In3Ga2AsNSb3 (P1)

This crystal was derived from In3Ga2P2Sb3 (C2; itself made from InSb by substitution) by replacing P by N, then replacing 50% of the N by As in an ordered pattern.

The geometry is from r2SCAN (VASP, 520 eV cutoff). Values from PBEsol (VASP), the machine-learned potential SevenNet-l3i5+D3(BJ) and N12 (VASP) follow a separate relaxation.

Computing times, on virtual CPUs of a shared Intel Xeon server
Method | k-points | One run
r2SCAN (VASP) | 6×6×4 | 4.3 min on 16 CPUs
PBEsol (VASP) | 6×6×4 | 3 min on 6 CPUs
N12 (VASP) | 6×6×4 | 2.7 min on 8 CPUs
HSE06 (VASP) | 3×3×2 | 6.4 min on 16 CPUs
SevenNet-l3i5+D3(BJ) | n/a | under 1 s on 1 CPU
One run is the wall time to compute the 10-atom cell from scratch, at fixed geometry with those k-points, plus any analysis of its bands, orbitals and charges, which differs between methods.

N12 is a nonseparable gradient functional of the Minnesota family, fitted to molecules and solids.

data_In3Ga2AsNSb3
_symmetry_space_group_name_H-M 'P1'
_symmetry_Int_Tables_number 1
_cell_length_a 5.999
_cell_length_b 7.267
_cell_length_c 7.284
_cell_angle_alpha 81.05
_cell_angle_beta 65.96
_cell_angle_gamma 65.94
loop_
_atom_site_label
_atom_site_fract_x
_atom_site_fract_y
_atom_site_fract_z
As1 0.2433 0.595 0.1914
N1 0.0406 0.3906 0.7978
Ga1 0.8253 0.8877 0.3002
Ga2 0.0224 0.1532 0.7164
In1 0.1709 0.3139 0.0547
In2 0.3212 0.4877 0.5339
In3 0.6586 0.6537 0.8952
Sb1 0.4429 0.807 0.5994
Sb2 0.6807 0.0085 0.9907
Sb3 0.8441 0.2027 0.4203

In has 1 As at 2.66 to 2.69, 1 N at 2.22 and 2 Sb at 2.81 to 2.86 Å.

Property | r2SCAN | PBEsol | SevenNet-l3i5+D3(BJ) | N12
Formation energy (eV/atom) | −0.186 | −0.065 | −0.003 | −0.006
Volume per atom (Å³) | 26.47 | 26.11 | 26.22 | 26.11
Bulk modulus (GPa) | n/a | n/a | 39 | n/a

It has no band gap in r2SCAN.

At 0 K, SevenNet-l3i5+D3(BJ) finds no imaginary vibration in a supercell of 40 atoms.